Relaxed structures: Sc3Ti5N8

A uniaxial stress strained Sc3Ti5N8 along [1-100]. Positive strain is tensile. Indices refer to the conventional cell of the ordered crystal (R-3m). On the cubic axes of the simpler crystal in which Sc and Ti aren't told apart, [1-100] is of the type <211>. The atoms and the rest of the lattice relaxed, so that the only stress is the imposed one.

Sc3Ti5N8 (R-3m), -2% uniaxial strain along [1-100], relaxed in r2SCAN (VASP):
{"group": "C2/m", "cell": {"a": 10.381, "b": 6.142, "c": 6.104, "beta": 124.42}, "sites": [["N", "4i", 0.245, 0.5, 0.2355], ["N", "4i", 0.2498, 0, 0.2414], ["N", "8j", 0.0047, 0.2544, 0.759], ["Sc", "2c", 0, 0, 0.5], ["Sc", "4f", 0.25, 0.25, 0.5], ["Ti", "2a", 0, 0, 0], ["Ti", "2b", 0, 0.5, 0], ["Ti", "2d", 0, 0.5, 0.5], ["Ti", "4e", 0.25, 0.25, 0]]}

Sc3Ti5N8 (R-3m), -2% uniaxial strain along [1-100], relaxed in PBEsol (VASP):
{"group": "C2/m", "cell": {"a": 10.297, "b": 6.091, "c": 6.053, "beta": 124.36}, "sites": [["N", "4i", 0.2451, 0.5, 0.2355], ["N", "4i", 0.2498, 0, 0.2414], ["N", "8j", 0.0046, 0.2544, 0.7589], ["Sc", "2c", 0, 0, 0.5], ["Sc", "4f", 0.25, 0.25, 0.5], ["Ti", "2a", 0, 0, 0], ["Ti", "2b", 0, 0.5, 0], ["Ti", "2d", 0, 0.5, 0.5], ["Ti", "4e", 0.25, 0.25, 0]]}

Sc3Ti5N8 (R-3m), -1% uniaxial strain along [1-100], relaxed in r2SCAN (VASP):
{"group": "C2/m", "cell": {"a": 10.487, "b": 6.129, "c": 6.118, "beta": 124.81}, "sites": [["N", "4i", 0.2451, 0.5, 0.2355], ["N", "4i", 0.2499, 0, 0.2412], ["N", "8j", 0.0046, 0.2544, 0.7589], ["Sc", "2c", 0, 0, 0.5], ["Sc", "4f", 0.25, 0.25, 0.5], ["Ti", "2a", 0, 0, 0], ["Ti", "2b", 0, 0.5, 0], ["Ti", "2d", 0, 0.5, 0.5], ["Ti", "4e", 0.25, 0.25, 0]]}

Sc3Ti5N8 (R-3m), -1% uniaxial strain along [1-100], relaxed in PBEsol (VASP):
{"group": "C2/m", "cell": {"a": 10.402, "b": 6.078, "c": 6.068, "beta": 124.77}, "sites": [["N", "4i", 0.2451, 0.5, 0.2356], ["N", "4i", 0.2499, 0, 0.2412], ["N", "8j", 0.0045, 0.2544, 0.7589], ["Sc", "2c", 0, 0, 0.5], ["Sc", "4f", 0.25, 0.25, 0.5], ["Ti", "2a", 0, 0, 0], ["Ti", "2b", 0, 0.5, 0], ["Ti", "2d", 0, 0.5, 0.5], ["Ti", "4e", 0.25, 0.25, 0]]}

Sc3Ti5N8 (R-3m), +1% uniaxial strain along [1-100], relaxed in r2SCAN (VASP):
{"group": "C2/m", "cell": {"a": 10.621, "b": 6.103, "c": 6.144, "beta": 124.89}, "sites": [["N", "4i", 0.2453, 0.5, 0.255], ["N", "4i", 0.2499, 0.5, 0.7408], ["N", "8j", 0.0043, 0.2545, 0.2498], ["Sc", "2c", 0, 0, 0.5], ["Sc", "4e", 0.25, 0.25, 0], ["Ti", "2a", 0, 0, 0], ["Ti", "2b", 0, 0.5, 0], ["Ti", "2d", 0, 0.5, 0.5], ["Ti", "4f", 0.25, 0.25, 0.5]]}

Sc3Ti5N8 (R-3m), +1% uniaxial strain along [1-100], relaxed in PBEsol (VASP):
{"group": "C2/m", "cell": {"a": 10.531, "b": 6.054, "c": 6.095, "beta": 124.9}, "sites": [["N", "4i", 0.2453, 0.5, 0.2549], ["N", "4i", 0.2499, 0.5, 0.7408], ["N", "8j", 0.0044, 0.2545, 0.2498], ["Sc", "2c", 0, 0, 0.5], ["Sc", "4e", 0.25, 0.25, 0], ["Ti", "2a", 0, 0, 0], ["Ti", "2b", 0, 0.5, 0], ["Ti", "2d", 0, 0.5, 0.5], ["Ti", "4f", 0.25, 0.25, 0.5]]}

Sc3Ti5N8 (R-3m), +2% uniaxial strain along [1-100], relaxed in r2SCAN (VASP):
{"group": "C2/m", "cell": {"a": 10.614, "b": 6.092, "c": 6.155, "beta": 124.35}, "sites": [["N", "4i", 0.2455, 0.5, 0.2552], ["N", "4i", 0.2498, 0.5, 0.7404], ["N", "8j", 0.0042, 0.2545, 0.2495], ["Sc", "2c", 0, 0, 0.5], ["Sc", "4e", 0.25, 0.25, 0], ["Ti", "2a", 0, 0, 0], ["Ti", "2b", 0, 0.5, 0], ["Ti", "2d", 0, 0.5, 0.5], ["Ti", "4f", 0.25, 0.25, 0.5]]}

Sc3Ti5N8 (R-3m), +2% uniaxial strain along [1-100], relaxed in PBEsol (VASP):
{"group": "C2/m", "cell": {"a": 10.52, "b": 6.042, "c": 6.107, "beta": 124.35}, "sites": [["N", "4i", 0.2454, 0.5, 0.2551], ["N", "4i", 0.2498, 0.5, 0.7405], ["N", "8j", 0.0043, 0.2545, 0.2496], ["Sc", "2c", 0, 0, 0.5], ["Sc", "4e", 0.25, 0.25, 0], ["Ti", "2a", 0, 0, 0], ["Ti", "2b", 0, 0.5, 0], ["Ti", "2d", 0, 0.5, 0.5], ["Ti", "4f", 0.25, 0.25, 0.5]]}

Sc3Ti5N8 (R-3m), +2% uniaxial strain along [1-100], other dimensions held, relaxed in r2SCAN (VASP):
{"group": "C2/m", "cell": {"a": 10.653, "b": 6.116, "c": 6.173, "beta": 124.54}, "sites": [["N", "4i", 0.2454, 0.5, 0.2551], ["N", "4i", 0.2498, 0.5, 0.7405], ["N", "8j", 0.0043, 0.2545, 0.2496], ["Sc", "2c", 0, 0, 0.5], ["Sc", "4e", 0.25, 0.25, 0], ["Ti", "2a", 0, 0, 0], ["Ti", "2b", 0, 0.5, 0], ["Ti", "2d", 0, 0.5, 0.5], ["Ti", "4f", 0.25, 0.25, 0.5]]}

Sc3Ti5N8 (R-3m), +2% uniaxial strain along [1-100], other dimensions held, relaxed in PBEsol (VASP):
{"group": "C2/m", "cell": {"a": 10.567, "b": 6.066, "c": 6.123, "beta": 124.55}, "sites": [["N", "4i", 0.2453, 0.5, 0.255], ["N", "4i", 0.2499, 0.5, 0.7406], ["N", "8j", 0.0043, 0.2545, 0.2497], ["Sc", "2c", 0, 0, 0.5], ["Sc", "4e", 0.25, 0.25, 0], ["Ti", "2a", 0, 0, 0], ["Ti", "2b", 0, 0.5, 0], ["Ti", "2d", 0, 0.5, 0.5], ["Ti", "4f", 0.25, 0.25, 0.5]]}
